Relaxed structures: Au3Ag2Zn

A uniaxial stress strained Au3Ag2Zn along [100]. Positive strain is tensile. Indices refer to the conventional cell of the ordered crystal (Cmmm). On the tetragonal axes of the simpler crystal in which Zn and Ag aren't told apart, [100] is of the type <110>. The atoms and the rest of the lattice relaxed, so that the only stress is the imposed one.

Au3Ag2Zn (Cmmm), relaxed in PBEsol (VASP):
{"group": "Cmmm", "cell": {"a": 4.042, "b": 12.181, "c": 7.954}, "sites": [["Ag", "2a", 0, 0, 0], ["Ag", "2d", 0, 0, 0.5], ["Ag", "4i", 0, 0.3322, 0], ["Au", "4l", 0, 0.5, 0.2531], ["Au", "8n", 0, 0.1692, 0.2643], ["Zn", "4j", 0, 0.3371, 0.5]]}

Au3Ag2Zn (Cmmm), -0.5% uniaxial strain along [100], relaxed in r2SCAN (VASP):
{"group": "Cmmm", "cell": {"a": 4.106, "b": 12.452, "c": 7.915}, "sites": [["Ag", "2a", 0, 0, 0], ["Ag", "2d", 0, 0, 0.5], ["Ag", "4i", 0, 0.3322, 0], ["Au", "4l", 0, 0.5, 0.2539], ["Au", "8n", 0, 0.17, 0.2672], ["Zn", "4j", 0, 0.3376, 0.5]]}

Au3Ag2Zn (Cmmm), -0.5% uniaxial strain along [100], relaxed in PBEsol (VASP):
{"group": "Cmmm", "cell": {"a": 4.022, "b": 12.204, "c": 7.975}, "sites": [["Ag", "2a", 0, 0, 0], ["Ag", "2d", 0, 0, 0.5], ["Ag", "4i", 0, 0.3321, 0], ["Au", "4l", 0, 0.5, 0.2527], ["Au", "8n", 0, 0.1691, 0.2645], ["Zn", "4j", 0, 0.337, 0.5]]}

Au3Ag2Zn (Cmmm), -1% uniaxial strain along [100], relaxed in r2SCAN (VASP):
{"group": "Cmmm", "cell": {"a": 4.086, "b": 12.458, "c": 7.949}, "sites": [["Ag", "2a", 0, 0, 0], ["Ag", "2d", 0, 0, 0.5], ["Ag", "4i", 0, 0.3322, 0], ["Au", "4l", 0, 0.5, 0.2535], ["Au", "8n", 0, 0.1698, 0.2672], ["Zn", "4j", 0, 0.3374, 0.5]]}

Au3Ag2Zn (Cmmm), -1% uniaxial strain along [100], relaxed in PBEsol (VASP):
{"group": "Cmmm", "cell": {"a": 4.002, "b": 12.238, "c": 7.99}, "sites": [["Ag", "2a", 0, 0, 0], ["Ag", "2d", 0, 0, 0.5], ["Ag", "4i", 0, 0.332, 0], ["Au", "4l", 0, 0.5, 0.2523], ["Au", "8n", 0, 0.169, 0.2647], ["Zn", "4j", 0, 0.337, 0.5]]}

Au3Ag2Zn (Cmmm), -1.5% uniaxial strain along [100], relaxed in r2SCAN (VASP) (doubtful):
{"group": "Cmmm", "cell": {"a": 4.065, "b": 12.47, "c": 7.979}, "sites": [["Ag", "2a", 0, 0, 0], ["Ag", "2d", 0, 0, 0.5], ["Ag", "4i", 0, 0.3321, 0], ["Au", "4l", 0, 0.5, 0.2531], ["Au", "8n", 0, 0.1696, 0.2672], ["Zn", "4j", 0, 0.3372, 0.5]]}

Au3Ag2Zn (Cmmm), -1.5% uniaxial strain along [100], relaxed in PBEsol (VASP):
{"group": "Cmmm", "cell": {"a": 3.981, "b": 12.277, "c": 8.002}, "sites": [["Ag", "2a", 0, 0, 0], ["Ag", "2d", 0, 0, 0.5], ["Ag", "4i", 0, 0.332, 0], ["Au", "4l", 0, 0.5, 0.252], ["Au", "8n", 0, 0.1689, 0.2649], ["Zn", "4j", 0, 0.337, 0.5]]}

Au3Ag2Zn (Cmmm), -1.5% uniaxial strain along [100], other dimensions held, relaxed in r2SCAN (VASP):
{"group": "Cmmm", "cell": {"a": 4.065, "b": 12.438, "c": 7.886}, "sites": [["Ag", "2a", 0, 0, 0], ["Ag", "2d", 0, 0, 0.5], ["Ag", "4i", 0, 0.3321, 0], ["Au", "4l", 0, 0.5, 0.2534], ["Au", "8n", 0, 0.1698, 0.267], ["Zn", "4j", 0, 0.3373, 0.5]]}

Au3Ag2Zn (Cmmm), -1.5% uniaxial strain along [100], other dimensions held, relaxed in PBEsol (VASP):
{"group": "Cmmm", "cell": {"a": 3.981, "b": 12.182, "c": 7.954}, "sites": [["Ag", "2a", 0, 0, 0], ["Ag", "2d", 0, 0, 0.5], ["Ag", "4i", 0, 0.3321, 0], ["Au", "4l", 0, 0.5, 0.2524], ["Au", "8n", 0, 0.1689, 0.2644], ["Zn", "4j", 0, 0.3368, 0.5]]}
